Relaxed structures: SrZnO2

Films of SrZnO2 with (10-10) faces were cut to different thicknesses. Each has the bulk's composition, and bare surfaces. Indices refer to the conventional cell of the ordered crystal (P3121). The in-plane lattice was held at the bulk's, and all atoms relaxed.

SrZnO2 (P3121), relaxed in LDA (SIESTA):
{"group": "P3_121", "cell": {"a": 5.604, "c": 6.413}, "sites": [["O", "6c", 0.0955, 0.6852, 0.9459], ["Sr", "3a", 0, 0.3486, "2/3"], ["Zn", "3b", 0, 0.4054, "1/6"]]}

The (10-10) surface of SrZnO2 (P3121), 6.5 Å film, relaxed in HSE06 (our DFT code):
16
Lattice="5.6868 0 0 0 6.5363 0 0 0 18.8242" pbc="T T F"
O 4.821 3.933 6.682
Sr 0.956 2.527 6.941
Zn 0.037 5.441 7.161
O 5.385 0.664 7.542
O 1.319 4.706 8.547
O 2.365 1.959 8.824
Zn 4.026 1.059 8.856
Sr 3.756 4.124 8.908
Sr 0.912 0.233 9.916
O 5.208 2.398 10
Zn 1.182 3.299 9.969
O 4.162 6.188 10.277
O 2.542 3.693 11.283
Zn 2.881 5.453 11.663
Sr 3.799 1.831 11.883
O 1.978 0.425 12.142

The (10-10) surface of SrZnO2 (P3121), 6.5 Å film, relaxed in PBEsol (our DFT code):
16
Lattice="5.6527 0 0 0 6.4926 0 0 0 18.8242" pbc="T T F"
O 4.765 3.912 6.691
Sr 0.99 2.572 6.948
Zn 5.616 5.438 7.149
O 5.387 0.704 7.546
O 1.297 4.663 8.541
O 2.363 1.957 8.815
Zn 4.009 1.051 8.85
Sr 3.755 4.099 8.948
Sr 0.928 0.23 9.876
O 5.189 2.371 10.009
Zn 1.182 3.277 9.974
O 4.123 6.158 10.284
O 2.561 3.624 11.278
Zn 2.789 5.383 11.675
Sr 3.816 1.757 11.876
O 1.939 0.417 12.134

The (10-10) surface of SrZnO2 (P3121), 6.5 Å film, relaxed in r2SCAN (our DFT code):
16
Lattice="5.6805 0 0 0 6.5177 0 0 0 18.8242" pbc="T T F"
O 4.799 3.921 6.667
Sr 0.987 2.545 6.927
Zn 5.675 5.437 7.142
O 5.396 0.675 7.554
O 1.296 4.677 8.531
O 2.373 1.959 8.825
Zn 4.028 1.06 8.858
Sr 3.766 4.122 8.925
Sr 0.926 0.223 9.899
O 5.214 2.387 9.999
Zn 1.188 3.285 9.967
O 4.136 6.186 10.293
O 2.556 3.67 11.27
Zn 2.834 5.425 11.682
Sr 3.827 1.8 11.897
O 1.959 0.424 12.157

The (10-10) surface of SrZnO2 (P3121), 6.5 Å film, relaxed in r2SCAN+D3(BJ) (our DFT code):
16
Lattice="5.6624 0 0 0 6.4851 0 0 0 18.8242" pbc="T T F"
O 4.779 3.898 6.661
Sr 0.997 2.535 6.915
Zn 5.652 5.414 7.136
O 5.377 0.681 7.554
O 1.291 4.656 8.524
O 2.361 1.948 8.818
Zn 4.015 1.055 8.864
Sr 3.758 4.104 8.924
Sr 0.926 0.22 9.9
O 5.192 2.375 10.006
Zn 1.184 3.268 9.96
O 4.123 6.153 10.3
O 2.546 3.643 11.27
Zn 2.821 5.394 11.689
Sr 3.828 1.789 11.909
O 1.947 0.425 12.163

The (10-10) surface of SrZnO2 (P3121), 6.5 Å film, relaxed in LDA (SIESTA):
16
Lattice="5.6039 0 0 0 6.4169 0 0 0 18.8242" pbc="T T F"
O 4.718 3.835 6.719
Sr 0.987 2.507 6.964
Zn 0.006 5.34 7.193
O 5.314 0.677 7.559
O 1.306 4.608 8.535
O 2.322 1.932 8.842
Zn 3.965 1.041 8.858
Sr 3.716 4.059 8.931
Sr 0.914 0.219 9.893
O 5.124 2.346 9.982
Zn 1.163 3.236 9.966
O 4.108 6.087 10.289
O 2.512 3.601 11.265
Zn 2.808 5.355 11.632
Sr 3.789 1.771 11.86
O 1.916 0.443 12.105

The (10-10) surface of SrZnO2 (P3121), 11.4 Å film, relaxed in HSE06 (our DFT code):
28
Lattice="5.6868 0 0 0 6.5363 0 0 0 23.7196" pbc="T T F"
O 4.824 3.881 6.651
Sr 0.934 2.453 7.006
Zn 0.048 5.396 7.131
O 5.369 0.598 7.57
O 1.342 4.646 8.462
Sr 3.703 4.113 8.79
Zn 4.062 1.024 8.933
O 2.353 1.906 8.984
Sr 1.001 0.055 10.034
O 5.134 2.418 9.959
Zn 1.111 3.296 9.951
O 4.231 6.061 10.233
O 2.084 3.986 11.433
Sr 3.678 2.179 11.86
Zn 3.376 5.447 11.86
O 2.084 0.372 12.287
O 4.231 4.833 13.487
Sr 1.001 4.302 13.686
Zn 1.111 1.062 13.769
O 5.134 1.939 13.76
O 2.353 2.451 14.736
Zn 4.062 3.334 14.787
Sr 3.703 0.245 14.93
O 1.342 6.248 15.258
O 5.369 3.759 16.15
Zn 0.048 5.498 16.589
Sr 0.934 1.905 16.714
O 4.824 0.476 17.068

The (10-10) surface of SrZnO2 (P3121), 11.4 Å film, relaxed in PBEsol (our DFT code):
28
Lattice="5.6527 0 0 0 6.4926 0 0 0 23.7196" pbc="T T F"
O 4.782 3.846 6.677
Sr 0.96 2.461 7.027
Zn 0.009 5.368 7.154
O 5.363 0.615 7.604
O 1.333 4.613 8.475
Sr 3.683 4.084 8.823
Zn 4.032 1.015 8.936
O 2.34 1.898 8.999
Sr 0.997 0.057 10.037
O 5.102 2.392 9.976
Zn 1.092 3.284 9.971
O 4.214 6.022 10.242
O 2.069 3.963 11.441
Sr 3.65 2.164 11.86
Zn 3.368 5.411 11.86
O 2.069 0.365 12.279
O 4.214 4.799 13.478
Zn 1.092 1.044 13.749
O 5.102 1.936 13.744
Sr 0.997 4.271 13.683
O 2.34 2.43 14.72
Zn 4.032 3.313 14.784
Sr 3.683 0.244 14.896
O 1.333 6.208 15.245
O 5.363 3.713 16.116
Zn 0.009 5.453 16.565
Sr 0.96 1.867 16.692
O 4.782 0.483 17.042

The (10-10) surface of SrZnO2 (P3121), 11.4 Å film, relaxed in r2SCAN (our DFT code):
28
Lattice="5.6805 0 0 0 6.5177 0 0 0 23.7196" pbc="T T F"
O 4.809 3.859 6.647
Sr 0.962 2.449 6.995
Zn 0.024 5.377 7.128
O 5.377 0.595 7.592
O 1.329 4.625 8.452
Sr 3.701 4.114 8.805
Zn 4.057 1.028 8.926
O 2.356 1.904 8.998
Zn 1.103 3.287 9.948
Sr 1.004 0.046 10.043
O 5.132 2.407 9.958
O 4.219 6.067 10.246
O 2.082 3.994 11.407
Sr 3.669 2.173 11.86
Zn 3.385 5.431 11.86
O 2.082 0.351 12.312
O 4.219 4.796 13.473
Sr 1.004 4.299 13.676
Zn 1.103 1.058 13.772
O 5.132 1.939 13.762
O 2.356 2.441 14.722
Zn 4.057 3.317 14.794
Sr 3.701 0.232 14.915
O 1.329 6.238 15.268
O 5.377 3.75 16.127
Zn 0.024 5.486 16.592
Sr 0.962 1.896 16.724
O 4.809 0.486 17.072

The (10-10) surface of SrZnO2 (P3121), 11.4 Å film, relaxed in r2SCAN+D3(BJ) (our DFT code):
28
Lattice="5.6624 0 0 0 6.4851 0 0 0 23.7196" pbc="T T F"
O 4.79 3.829 6.65
Sr 0.975 2.433 6.992
Zn 0.022 5.348 7.127
O 5.354 0.596 7.589
O 1.325 4.603 8.452
Sr 3.692 4.092 8.81
Zn 4.045 1.02 8.929
O 2.344 1.889 9.004
Zn 1.097 3.268 9.947
O 5.112 2.391 9.969
Sr 1.001 0.04 10.056
O 4.211 6.033 10.25
O 2.07 3.979 11.404
Sr 3.652 2.162 11.86
Zn 3.379 5.404 11.86
O 2.07 0.344 12.315
O 4.211 4.775 13.47
Sr 1.001 4.283 13.663
Zn 1.097 1.055 13.773
O 5.112 1.932 13.751
O 2.344 2.434 14.715
Zn 4.045 3.303 14.791
Sr 3.692 0.231 14.91
O 1.325 6.205 15.267
O 5.354 3.727 16.131
Zn 0.022 5.461 16.592
Sr 0.975 1.891 16.727
O 4.79 0.495 17.07

The (10-10) surface of SrZnO2 (P3121), 11.4 Å film, relaxed in LDA (SIESTA):
28
Lattice="5.6039 0 0 0 6.4169 0 0 0 23.7196" pbc="T T F"
O 4.738 3.761 6.725
Sr 0.977 2.404 7.07
Zn 0.028 5.274 7.206
O 5.302 0.592 7.633
O 1.331 4.545 8.496
Sr 3.66 4.028 8.849
Zn 3.994 0.994 8.962
O 2.31 1.871 9.053
O 5.053 2.344 9.997
Zn 1.078 3.236 9.983
Sr 0.986 0.039 10.069
O 4.179 5.944 10.254
O 2.041 3.934 11.438
Sr 3.601 2.139 11.86
Zn 3.341 5.347 11.86
O 2.041 0.344 12.282
O 4.179 4.751 13.465
Zn 1.078 1.041 13.737
O 5.053 1.934 13.723
Sr 0.986 4.239 13.651
O 2.31 2.407 14.667
Zn 3.994 3.284 14.758
Sr 3.66 0.25 14.871
O 1.331 6.149 15.224
O 5.302 3.686 16.086
Zn 0.028 5.421 16.514
Sr 0.977 1.874 16.65
O 4.738 0.517 16.995

The (10-10) surface of SrZnO2 (P3121), 16.3 Å film, relaxed in HSE06 (our DFT code):
40
Lattice="5.6868 0 0 0 6.5363 0 0 0 28.6149" pbc="T T F"
O 4.792 3.881 6.657
Sr 0.934 2.468 6.952
Zn 0.001 5.403 7.136
O 5.379 0.617 7.578
O 1.315 4.623 8.443
Sr 3.684 4.082 8.823
Zn 4.058 1.036 8.941
O 2.334 1.888 8.919
Zn 1.096 3.258 9.913
Sr 1.004 0.053 9.984
O 5.113 2.398 10.038
O 4.235 6.061 10.209
O 2.151 3.932 11.351
Zn 3.399 5.427 11.818
Sr 3.691 2.124 11.976
O 2.022 0.286 12.283
O 4.28 4.73 13.388
Sr 1.028 4.415 13.491
Zn 1.179 1.064 13.828
O 5.092 1.793 13.991
O 2.248 2.565 14.624
Zn 4.023 3.293 14.787
Sr 3.872 6.479 15.124
O 1.436 6.164 15.227
O 4.866 4.072 16.332
Sr 0.847 2.233 16.638
Zn 0.556 5.467 16.797
O 4.994 0.426 17.264
O 1.392 4.833 18.406
O 2.269 1.959 18.577
Sr 3.847 4.304 18.631
Zn 3.94 1.099 18.702
O 5.178 2.47 19.696
Zn 1.214 3.321 19.674
Sr 0.841 0.275 19.792
O 4.158 6.271 20.172
O 2.536 3.74 21.037
Zn 2.844 5.491 21.479
Sr 3.777 1.889 21.663
O 1.948 0.476 21.958

The (10-10) surface of SrZnO2 (P3121), 16.3 Å film, relaxed in PBEsol (our DFT code):
40
Lattice="5.6527 0 0 0 6.4926 0 0 0 28.6149" pbc="T T F"
O 4.744 3.842 6.704
Sr 0.959 2.476 6.985
Zn 5.603 5.373 7.177
O 5.374 0.631 7.629
O 1.304 4.581 8.471
O 2.321 1.872 8.94
Sr 3.665 4.045 8.884
Zn 4.03 1.025 8.964
Zn 1.078 3.236 9.945
Sr 1.003 0.049 9.994
O 5.081 2.364 10.084
O 4.22 6.019 10.235
O 2.159 3.89 11.362
Zn 3.395 5.386 11.836
Sr 3.666 2.085 12.007
O 1.992 0.263 12.283
O 4.259 4.705 13.403
Sr 1.023 4.388 13.478
Zn 1.163 1.05 13.815
O 5.06 1.783 14.013
O 2.233 2.545 14.602
Zn 3.989 3.279 14.8
Sr 3.849 6.433 15.137
O 1.433 6.116 15.212
O 4.819 4.065 16.332
Sr 0.839 2.243 16.608
Zn 0.568 5.435 16.779
O 4.986 0.438 17.253
O 1.393 4.802 18.38
O 2.254 1.964 18.53
Sr 3.829 4.279 18.621
Zn 3.904 1.093 18.67
Sr 0.838 0.284 19.731
O 5.147 2.457 19.675
Zn 1.203 3.304 19.651
O 4.13 6.24 20.144
O 2.548 3.697 20.986
Zn 2.777 5.448 21.438
Sr 3.785 1.853 21.63
O 1.918 0.487 21.911

The (10-10) surface of SrZnO2 (P3121), 16.3 Å film, relaxed in r2SCAN (our DFT code):
40
Lattice="5.6805 0 0 0 6.5177 0 0 0 28.6149" pbc="T T F"
O 4.775 3.863 6.658
Sr 0.962 2.47 6.942
Zn 5.653 5.389 7.137
O 5.387 0.619 7.601
O 1.301 4.603 8.438
Sr 3.686 4.083 8.847
Zn 4.055 1.042 8.938
O 2.339 1.886 8.927
Zn 1.092 3.249 9.914
Sr 1.008 0.048 9.989
O 5.114 2.387 10.044
O 4.222 6.07 10.23
O 2.162 3.925 11.332
Zn 3.402 5.412 11.827
Sr 3.688 2.102 11.983
O 2.008 0.266 12.292
O 4.261 4.717 13.393
Sr 1.02 4.391 13.48
Zn 1.167 1.053 13.818
O 5.101 1.811 14.006
O 2.261 2.534 14.609
Zn 4.007 3.292 14.797
Sr 3.86 6.472 15.135
O 1.42 6.146 15.222
O 4.848 4.079 16.323
Sr 0.848 2.243 16.632
Zn 0.562 5.451 16.788
O 5.002 0.42 17.283
O 1.382 4.793 18.385
O 2.274 1.958 18.571
Sr 3.848 4.297 18.626
Zn 3.933 1.096 18.701
O 5.18 2.459 19.688
Zn 1.214 3.304 19.677
Sr 0.845 0.262 19.768
O 4.142 6.259 20.177
O 2.547 3.727 21.014
Zn 2.812 5.474 21.478
Sr 3.803 1.875 21.672
O 1.935 0.482 21.957

The (10-10) surface of SrZnO2 (P3121), 16.3 Å film, relaxed in r2SCAN+D3(BJ) (our DFT code):
40
Lattice="5.6624 0 0 0 6.4851 0 0 0 28.6149" pbc="T T F"
O 4.757 3.838 6.668
Sr 0.976 2.459 6.946
Zn 5.633 5.364 7.145
O 5.37 0.624 7.611
O 1.299 4.584 8.446
O 2.33 1.876 8.938
Sr 3.678 4.065 8.861
Zn 4.043 1.038 8.952
Zn 1.088 3.233 9.921
Sr 1.006 0.047 10.003
O 5.095 2.377 10.065
O 4.214 6.04 10.244
O 2.154 3.906 11.338
Zn 3.393 5.385 11.836
Sr 3.675 2.089 11.994
O 1.995 0.263 12.292
O 4.246 4.698 13.4
Sr 1.011 4.364 13.477
Zn 1.158 1.043 13.814
O 5.084 1.807 14.008
O 2.252 2.516 14.606
Zn 3.989 3.28 14.801
Sr 3.843 6.445 15.138
O 1.415 6.111 15.215
O 4.827 4.06 16.323
Sr 0.844 2.234 16.621
Zn 0.562 5.424 16.779
O 4.985 0.418 17.277
O 1.383 4.769 18.371
O 2.264 1.946 18.55
Sr 3.837 4.277 18.612
Zn 3.919 1.091 18.694
O 5.161 2.447 19.677
Zn 1.212 3.286 19.663
Sr 0.847 0.259 19.753
O 4.13 6.225 20.169
O 2.539 3.7 21.004
Zn 2.801 5.444 21.47
Sr 3.807 1.864 21.669
O 1.925 0.485 21.947

The (10-10) surface of SrZnO2 (P3121), 16.3 Å film, relaxed in LDA (SIESTA):
40
Lattice="5.6039 0 0 0 6.4169 0 0 0 28.6149" pbc="T T F"
O 4.703 3.777 6.776
Sr 0.979 2.439 7.042
Zn 5.581 5.298 7.253
O 5.321 0.628 7.686
O 1.307 4.534 8.513
Sr 3.646 4.013 8.935
Zn 3.995 1.027 9.009
O 2.293 1.862 9.003
Sr 0.993 0.051 10.045
Zn 1.07 3.203 9.976
O 5.034 2.34 10.125
O 4.184 5.967 10.28
O 2.14 3.857 11.384
Zn 3.358 5.329 11.863
Sr 3.627 2.059 12.025
O 1.964 0.254 12.298
O 4.21 4.654 13.419
Sr 0.999 4.323 13.48
Zn 1.142 1.031 13.82
O 5.014 1.781 14.017
O 2.212 2.497 14.598
Zn 3.943 3.247 14.795
Sr 3.801 6.372 15.134
O 1.408 6.041 15.196
O 4.766 4.024 16.317
Sr 0.825 2.219 16.59
Zn 0.556 5.365 16.752
O 4.942 0.421 17.231
O 1.382 4.728 18.335
O 2.232 1.938 18.49
Zn 3.872 1.074 18.639
Sr 3.795 4.227 18.57
O 5.095 2.416 19.612
Zn 1.194 3.251 19.606
Sr 0.844 0.265 19.68
O 4.109 6.161 20.102
O 2.52 3.65 20.929
Zn 2.78 5.397 21.362
Sr 3.781 1.839 21.573
O 1.901 0.501 21.839
